Computed properties of SrSc2S3O (Cmc21)

SrSc2S3O was built from SrSc2O4 (Cmcm) by replacing 75% of the O by S in an ordered pattern.

How was it computed?
Structure relaxed by r2SCAN in the program VASP. Also run on that structure: the hybrid HSE06 (VASP). Relaxed separately: PBEsol (GPAW) and the machine-learned potential MACE-MPA-0.

Computing times, on virtual CPUs of a shared Intel Xeon server
Method | k-points | One run
r2SCAN (VASP) | 8×8×2 | not given
PBEsol (GPAW) | 8×8×2 | 11 min on 8 CPUs
rMS-RPBEl (VASP) | 8×8×2 | not given
HSE06 (VASP) | 4×4×1 | not given
MACE-MPA-0 | n/a | under 1 s on 1 CPU
One run is the wall time to compute the 14-atom cell from scratch, at fixed geometry with those k-points, plus any analysis of its bands, orbitals and charges, which differs between methods.

The formation energy's elemental references include the S8 molecule.

Where are the atoms?
The crystal is orthorhombic, Cmc21 (No. 36), with a = 3.633 Å, b = 11.743 Å, c = 12.846 Å. Its sites are S 4a (0, 0.0119, 0.9831), 4a (0, 0.5763, 0.2439), 4a (0, 0.2855, 0.1131); O 4a (0, 0.2514, 0.4137); Sc 4a (0, 0.6452, 0.4259), 4a (0, 0.6511, 0.0508); Sr 4a (0, 0.1153, 0.7696). Sr has 5 S at 2.91 to 3.00 Å.

What does the calculation predict?
Property | r2SCAN | HSE06 | PBEsol | MACE-MPA-0
Band gap (eV) | 1.23 | 1.88 | 0.74 | n/a
Formation energy (eV/atom) | −2.553 | n/a | −2.332 | −2.287
Volume per atom (Å³) | 19.57 | n/a | 18.90 | 19.76
Bulk modulus (GPa) | n/a | n/a | n/a | 64
Harmonic-mean electron mass (m_e) | 0.615 | n/a | 0.568 | n/a
Harmonic-mean hole mass (m_e) | 0.78 | n/a | 0.68 | n/a

In r2SCAN the gap is indirect; the valence edge is mainly S p; the conduction edge is mainly Sc d.

What is known of its stability?
At 0 K, MACE-MPA-0 finds no imaginary vibration in a supercell of 56 atoms. Its r2SCAN energy of mixing from SrSc2O4 and SrSc2S4 in the Cmcm structure is +82 meV/atom.